Relaxed structures: GaAl3P3Sb

In GaAl3P3Sb, one Ga atom in 4 was replaced by Zn, In or Sn. All runs used one cell of 32 atoms, in which the atoms and the lattice relaxed.

Zn substituting for Ga in GaAl3P3Sb (P3m1), 1 in 4, spin-polarized, relaxed in r2SCAN:
{"group": "P3m1", "cell": {"a": 7.898, "c": 13.246}, "sites": [["Al", "1a", 0, 0, 0.5086], ["Al", "1a", 0, 0, 0.9748], ["Al", "1c", "2/3", "1/3", 0.2709], ["Al", "3d", 0.0017, 0.5008, 0.974], ["Al", "3d", 0.1666, 0.3331, 0.2709], ["Al", "3d", 0.5016, 0.0031, 0.5067], ["Ga", "3d", 0.1695, 0.339, 0.7438], ["P", "1a", 0, 0, 0.3265], ["P", "1a", 0, 0, 0.7981], ["P", "1c", "2/3", "1/3", 0.5611], ["P", "3d", 0.0007, 0.5003, 0.3249], ["P", "3d", 0.1672, 0.3344, 0.563], ["P", "3d", 0.501, 0.002, 0.7987], ["Sb", "1c", "2/3", "1/3", 0.0678], ["Sb", "3d", 0.1664, 0.3329, 0.0685], ["Zn", "1c", "2/3", "1/3", 0.7407]]}

Zn substituting for Ga in GaAl3P3Sb (P3m1), 1 in 4, spin-polarized, relaxed in PBEsol:
{"group": "P3m1", "cell": {"a": 7.874, "c": 13.21}, "sites": [["Al", "1a", 0, 0, 0.5089], ["Al", "1a", 0, 0, 0.9742], ["Al", "1c", "2/3", "1/3", 0.2712], ["Al", "3d", 0.0016, 0.5008, 0.9736], ["Al", "3d", 0.1665, 0.333, 0.2711], ["Al", "3d", 0.5015, 0.0031, 0.5069], ["Ga", "3d", 0.1696, 0.3392, 0.7439], ["P", "1a", 0, 0, 0.3269], ["P", "1a", 0, 0, 0.797], ["P", "1c", "2/3", "1/3", 0.5617], ["P", "3d", 0.0007, 0.5003, 0.3251], ["P", "3d", 0.1673, 0.3346, 0.563], ["P", "3d", 0.5017, 0.0034, 0.7977], ["Sb", "1c", "2/3", "1/3", 0.0683], ["Sb", "3d", 0.1664, 0.3328, 0.069], ["Zn", "1c", "2/3", "1/3", 0.7406]]}

In substituting for Ga in GaAl3P3Sb (P3m1), 1 in 4, relaxed in r2SCAN:
{"group": "P3m1", "cell": {"a": 7.996, "c": 13.203}, "sites": [["Al", "1a", 0, 0, 0.5059], ["Al", "1a", 0, 0, 0.9802], ["Al", "1c", "2/3", "1/3", 0.2668], ["Al", "3d", 0.0014, 0.5007, 0.503], ["Al", "3d", 0.0036, 0.5018, 0.9838], ["Al", "3d", 0.1663, 0.3325, 0.268], ["Ga", "3d", 0.1674, 0.3348, 0.7429], ["In", "1c", "2/3", "1/3", 0.7447], ["P", "1a", 0, 0, 0.3249], ["P", "1a", 0, 0, 0.7999], ["P", "1c", "2/3", "1/3", 0.5523], ["P", "3d", 0.0008, 0.5004, 0.3222], ["P", "3d", 0.0155, 0.5078, 0.8046], ["P", "3d", 0.1669, 0.3339, 0.5618], ["Sb", "1c", "2/3", "1/3", 0.0644], ["Sb", "3d", 0.1653, 0.3306, 0.0673]]}

In substituting for Ga in GaAl3P3Sb (P3m1), 1 in 4, relaxed in PBEsol:
{"group": "P3m1", "cell": {"a": 7.977, "c": 13.158}, "sites": [["Al", "1a", 0, 0, 0.5068], ["Al", "1a", 0, 0, 0.9784], ["Al", "1c", "2/3", "1/3", 0.2678], ["Al", "3d", 0.0018, 0.5009, 0.5035], ["Al", "3d", 0.0038, 0.5019, 0.983], ["Al", "3d", 0.1661, 0.3323, 0.269], ["Ga", "3d", 0.1673, 0.3345, 0.7429], ["In", "1c", "2/3", "1/3", 0.7446], ["P", "1a", 0, 0, 0.3254], ["P", "1a", 0, 0, 0.7981], ["P", "1c", "2/3", "1/3", 0.5522], ["P", "3d", 0.0009, 0.5004, 0.3223], ["P", "3d", 0.0156, 0.5078, 0.8036], ["P", "3d", 0.167, 0.334, 0.5616], ["Sb", "1c", "2/3", "1/3", 0.0651], ["Sb", "3d", 0.165, 0.33, 0.0679]]}

Sn substituting for Ga in GaAl3P3Sb (P3m1), 1 in 4, relaxed in r2SCAN:
{"group": "P3m1", "cell": {"a": 8.03, "c": 13.145}, "sites": [["Al", "1a", 0, 0, 0.5059], ["Al", "1a", 0, 0, 0.9795], ["Al", "1c", "2/3", "1/3", 0.2663], ["Al", "3d", 0.0029, 0.5015, 0.5038], ["Al", "3d", 0.0056, 0.5028, 0.9844], ["Al", "3d", 0.1662, 0.3324, 0.2691], ["Ga", "3d", 0.1659, 0.3317, 0.7416], ["P", "1a", 0, 0, 0.3246], ["P", "1a", 0, 0, 0.7986], ["P", "1c", "2/3", "1/3", 0.554], ["P", "3d", 0.0226, 0.5113, 0.804], ["P", "3d", 0.1668, 0.3336, 0.5606], ["P", "3d", 0.5, 0.0001, 0.3224], ["Sb", "1c", "2/3", "1/3", 0.0621], ["Sb", "3d", 0.1648, 0.3296, 0.0674], ["Sn", "1c", "2/3", "1/3", 0.749]]}

Sn substituting for Ga in GaAl3P3Sb (P3m1), 1 in 4, relaxed in PBEsol:
{"group": "P3m1", "cell": {"a": 8.011, "c": 13.094}, "sites": [["Al", "1a", 0, 0, 0.506], ["Al", "1a", 0, 0, 0.9788], ["Al", "1c", "2/3", "1/3", 0.2662], ["Al", "3d", 0.0027, 0.5014, 0.5041], ["Al", "3d", 0.0064, 0.5032, 0.9844], ["Al", "3d", 0.1662, 0.3325, 0.27], ["Ga", "3d", 0.1656, 0.3312, 0.7411], ["P", "1a", 0, 0, 0.3246], ["P", "1a", 0, 0, 0.7976], ["P", "1c", "2/3", "1/3", 0.5542], ["P", "3d", 0.0233, 0.5116, 0.8035], ["P", "3d", 0.1668, 0.3336, 0.5601], ["P", "3d", 0.5002, 0.0004, 0.3224], ["Sb", "1c", "2/3", "1/3", 0.0618], ["Sb", "3d", 0.1644, 0.3288, 0.0681], ["Sn", "1c", "2/3", "1/3", 0.7497]]}
